Relaxed structures: Ti3C2Si

In Ti3C2Si, one Ti atom in 24 (6-fold site) was replaced by Ba, Gd or Lu. All runs used one cell of 48 atoms, in which the atoms and the lattice relaxed.

Ti3C2Si (P63/mmc), relaxed in PBEsol:
{"group": "P6_3/mmc", "cell": {"a": 3.042, "c": 17.583}, "sites": [["C", "4f", "1/3", "2/3", 0.5722], ["Si", "2b", 0, 0, 0.25], ["Ti", "2a", 0, 0, 0], ["Ti", "4f", "1/3", "2/3", 0.1348]]}

Ba substituting for Ti (6-fold site) in Ti3C2Si (P63/mmc), 1 in 24, relaxed in PBEsol:
{"group": "P-3m1", "cell": {"a": 6.171, "c": 17.84}, "sites": [["Ba", "1a", 0, 0, 0], ["C", "2d", "1/3", "2/3", 0.0721], ["C", "2d", "1/3", "2/3", 0.4298], ["C", "6i", 0.1674, 0.3348, 0.571], ["C", "6i", 0.1785, 0.357, 0.9133], ["Si", "2c", 0, 0, 0.254], ["Si", "6i", 0.0198, 0.5099, 0.2559], ["Ti", "1b", 0, 0, 0.5], ["Ti", "2d", "1/3", "2/3", 0.6335], ["Ti", "2d", "1/3", "2/3", 0.851], ["Ti", "3e", 0, 0.5, 0], ["Ti", "3f", 0, 0.5, 0.5], ["Ti", "6i", 0.1664, 0.3329, 0.369], ["Ti", "6i", 0.1699, 0.3398, 0.1401]]}

Ba substituting for Ti (6-fold site) in Ti3C2Si (P63/mmc), 1 in 24, relaxed in r2SCAN:
{"group": "P-3m1", "cell": {"a": 6.231, "c": 17.947}, "sites": [["Ba", "1a", 0, 0, 0], ["C", "2d", "1/3", "2/3", 0.0721], ["C", "2d", "1/3", "2/3", 0.4298], ["C", "6i", 0.1675, 0.335, 0.5715], ["C", "6i", 0.1792, 0.3584, 0.9125], ["Si", "2c", 0, 0, 0.2541], ["Si", "6i", 0.0258, 0.5129, 0.256], ["Ti", "1b", 0, 0, 0.5], ["Ti", "2d", "1/3", "2/3", 0.634], ["Ti", "2d", "1/3", "2/3", 0.8503], ["Ti", "3e", 0, 0.5, 0], ["Ti", "3f", 0, 0.5, 0.5], ["Ti", "6i", 0.1665, 0.3329, 0.3691], ["Ti", "6i", 0.1698, 0.3396, 0.1399]]}

Ba substituting for Ti (6-fold site) in Ti3C2Si (P63/mmc), 1 in 24, relaxed in HISS:
{"group": "P-3m1", "cell": {"a": 6.168, "c": 17.831}, "sites": [["Ba", "1a", 0, 0, 0], ["C", "2d", "1/3", "2/3", 0.0722], ["C", "2d", "1/3", "2/3", 0.4296], ["C", "6i", 0.1674, 0.3348, 0.5713], ["C", "6i", 0.1795, 0.359, 0.9124], ["Si", "2c", 0, 0, 0.2538], ["Si", "6i", 0.0222, 0.5111, 0.2564], ["Ti", "1b", 0, 0, 0.5], ["Ti", "2d", "1/3", "2/3", 0.6335], ["Ti", "2d", "1/3", "2/3", 0.8504], ["Ti", "3e", 0, 0.5, 0], ["Ti", "3f", 0, 0.5, 0.5], ["Ti", "6i", 0.1664, 0.3327, 0.3692], ["Ti", "6i", 0.1698, 0.3396, 0.1396]]}

Ba substituting for Ti (6-fold site) in Ti3C2Si (P63/mmc), 1 in 24, relaxed in HSE06:
{"group": "P-3m1", "cell": {"a": 6.191, "c": 17.886}, "sites": [["Ba", "1a", 0, 0, 0], ["C", "2d", "1/3", "2/3", 0.0722], ["C", "2d", "1/3", "2/3", 0.4297], ["C", "6i", 0.1674, 0.3349, 0.5712], ["C", "6i", 0.1792, 0.3583, 0.9127], ["Si", "2c", 0, 0, 0.2539], ["Si", "6i", 0.0212, 0.5106, 0.2562], ["Ti", "1b", 0, 0, 0.5], ["Ti", "2d", "1/3", "2/3", 0.6333], ["Ti", "2d", "1/3", "2/3", 0.8507], ["Ti", "3e", 0, 0.5, 0], ["Ti", "3f", 0, 0.5, 0.5], ["Ti", "6i", 0.1664, 0.3328, 0.3693], ["Ti", "6i", 0.1698, 0.3397, 0.1397]]}

Gd substituting for Ti (6-fold site) in Ti3C2Si (P63/mmc), 1 in 24, spin-polarized, relaxed in PBEsol:
{"group": "P-3m1", "cell": {"a": 6.138, "c": 17.687}, "sites": [["C", "2d", "1/3", "2/3", 0.0725], ["C", "2d", "1/3", "2/3", 0.4288], ["C", "6i", 0.167, 0.334, 0.5716], ["C", "6i", 0.1736, 0.3473, 0.9213], ["Gd", "1a", 0, 0, 0], ["Si", "2c", 0, 0, 0.2519], ["Si", "6i", 0.0088, 0.5044, 0.2529], ["Ti", "1b", 0, 0, 0.5], ["Ti", "2d", "1/3", "2/3", 0.634], ["Ti", "2d", "1/3", "2/3", 0.8584], ["Ti", "3e", 0, 0.5, 0], ["Ti", "3f", 0, 0.5, 0.5], ["Ti", "6i", 0.1666, 0.3331, 0.3671], ["Ti", "6i", 0.1688, 0.3375, 0.1377]]}

Gd substituting for Ti (6-fold site) in Ti3C2Si (P63/mmc), 1 in 24, spin-polarized, relaxed in r2SCAN:
{"group": "P-3m1", "cell": {"a": 6.192, "c": 17.793}, "sites": [["C", "2d", "1/3", "2/3", 0.0727], ["C", "2d", "1/3", "2/3", 0.4286], ["C", "6i", 0.1671, 0.3342, 0.572], ["C", "6i", 0.174, 0.348, 0.9207], ["Gd", "1a", 0, 0, 0], ["Si", "2c", 0, 0, 0.2519], ["Si", "6i", 0.0124, 0.5062, 0.253], ["Ti", "1b", 0, 0, 0.5], ["Ti", "2d", "1/3", "2/3", 0.6344], ["Ti", "2d", "1/3", "2/3", 0.858], ["Ti", "3e", 0, 0.5, 0], ["Ti", "3f", 0, 0.5, 0.5], ["Ti", "6i", 0.1666, 0.3332, 0.3671], ["Ti", "6i", 0.1688, 0.3376, 0.1378]]}

Gd substituting for Ti (6-fold site) in Ti3C2Si (P63/mmc), 1 in 24, spin-polarized, relaxed in HISS:
{"group": "P-3m1", "cell": {"a": 6.131, "c": 17.671}, "sites": [["C", "2d", "1/3", "2/3", 0.0728], ["C", "2d", "1/3", "2/3", 0.4285], ["C", "6i", 0.167, 0.334, 0.5719], ["C", "6i", 0.1745, 0.3489, 0.9203], ["Gd", "1a", 0, 0, 0], ["Si", "2c", 0, 0, 0.2518], ["Si", "6i", 0.0093, 0.5046, 0.2532], ["Ti", "1b", 0, 0, 0.5], ["Ti", "2d", "1/3", "2/3", 0.6339], ["Ti", "2d", "1/3", "2/3", 0.8582], ["Ti", "3e", 0, 0.5, 0], ["Ti", "3f", 0, 0.5, 0.5], ["Ti", "6i", 0.1666, 0.3333, 0.3672], ["Ti", "6i", 0.1689, 0.3378, 0.1377]]}

Gd substituting for Ti (6-fold site) in Ti3C2Si (P63/mmc), 1 in 24, spin-polarized, relaxed in HSE06:
{"group": "P-3m1", "cell": {"a": 6.156, "c": 17.723}, "sites": [["C", "2d", "1/3", "2/3", 0.0726], ["C", "2d", "1/3", "2/3", 0.4286], ["C", "6i", 0.1671, 0.3342, 0.5718], ["C", "6i", 0.1743, 0.3485, 0.9206], ["Gd", "1a", 0, 0, 0], ["Si", "2c", 0, 0, 0.2518], ["Si", "6i", 0.0105, 0.5052, 0.2531], ["Ti", "1b", 0, 0, 0.5], ["Ti", "2d", "1/3", "2/3", 0.6338], ["Ti", "2d", "1/3", "2/3", 0.8582], ["Ti", "3e", 0, 0.5, 0], ["Ti", "3f", 0, 0.5, 0.5], ["Ti", "6i", 0.1666, 0.3332, 0.3673], ["Ti", "6i", 0.1689, 0.3378, 0.1376]]}

Lu substituting for Ti (6-fold site) in Ti3C2Si (P63/mmc), 1 in 24, relaxed in PBEsol:
{"group": "P-3m1", "cell": {"a": 6.121, "c": 17.646}, "sites": [["C", "2d", "1/3", "2/3", 0.0724], ["C", "2d", "1/3", "2/3", 0.4284], ["C", "6i", 0.1669, 0.3338, 0.5718], ["C", "6i", 0.1716, 0.3432, 0.9235], ["Lu", "1a", 0, 0, 0], ["Si", "2c", 0, 0, 0.2512], ["Si", "6i", 0.0062, 0.5031, 0.2519], ["Ti", "1b", 0, 0, 0.5], ["Ti", "2d", "1/3", "2/3", 0.6343], ["Ti", "2d", "1/3", "2/3", 0.8608], ["Ti", "3e", 0, 0.5, 0], ["Ti", "3f", 0, 0.5, 0.5], ["Ti", "6i", 0.1666, 0.3332, 0.3665], ["Ti", "6i", 0.168, 0.336, 0.1366]]}

Lu substituting for Ti (6-fold site) in Ti3C2Si (P63/mmc), 1 in 24, relaxed in r2SCAN:
{"group": "P-3m1", "cell": {"a": 6.173, "c": 17.752}, "sites": [["C", "2d", "1/3", "2/3", 0.0726], ["C", "2d", "1/3", "2/3", 0.4282], ["C", "6i", 0.167, 0.3339, 0.5722], ["C", "6i", 0.1717, 0.3433, 0.9231], ["Lu", "1a", 0, 0, 0], ["Si", "2c", 0, 0, 0.2512], ["Si", "6i", 0.0078, 0.5039, 0.2519], ["Ti", "1b", 0, 0, 0.5], ["Ti", "2d", "1/3", "2/3", 0.6346], ["Ti", "2d", "1/3", "2/3", 0.8606], ["Ti", "3e", 0, 0.5, 0], ["Ti", "3f", 0, 0.5, 0.5], ["Ti", "6i", 0.1666, 0.3333, 0.3664], ["Ti", "6i", 0.168, 0.336, 0.1368]]}

Lu substituting for Ti (6-fold site) in Ti3C2Si (P63/mmc), 1 in 24, relaxed in HISS:
{"group": "P-3m1", "cell": {"a": 6.113, "c": 17.63}, "sites": [["C", "2d", "1/3", "2/3", 0.0726], ["C", "2d", "1/3", "2/3", 0.4282], ["C", "6i", 0.1669, 0.3339, 0.5721], ["C", "6i", 0.1723, 0.3446, 0.9226], ["Lu", "1a", 0, 0, 0], ["Si", "2c", 0, 0, 0.2511], ["Si", "6i", 0.0067, 0.5033, 0.2521], ["Ti", "1b", 0, 0, 0.5], ["Ti", "2d", "1/3", "2/3", 0.6341], ["Ti", "2d", "1/3", "2/3", 0.8605], ["Ti", "3e", 0, 0.5, 0], ["Ti", "3f", 0, 0.5, 0.5], ["Ti", "6i", 0.1666, 0.3333, 0.3667], ["Ti", "6i", 0.1682, 0.3363, 0.1367]]}

Lu substituting for Ti (6-fold site) in Ti3C2Si (P63/mmc), 1 in 24, relaxed in HSE06:
{"group": "P-3m1", "cell": {"a": 6.139, "c": 17.685}, "sites": [["C", "2d", "1/3", "2/3", 0.0726], ["C", "2d", "1/3", "2/3", 0.4282], ["C", "6i", 0.1669, 0.3339, 0.572], ["C", "6i", 0.1722, 0.3443, 0.9228], ["Lu", "1a", 0, 0, 0], ["Si", "2c", 0, 0, 0.2511], ["Si", "6i", 0.0067, 0.5033, 0.2521], ["Ti", "1b", 0, 0, 0.5], ["Ti", "2d", "1/3", "2/3", 0.634], ["Ti", "2d", "1/3", "2/3", 0.8606], ["Ti", "3e", 0, 0.5, 0], ["Ti", "3f", 0, 0.5, 0.5], ["Ti", "6i", 0.1666, 0.3332, 0.3667], ["Ti", "6i", 0.1681, 0.3363, 0.1367]]}
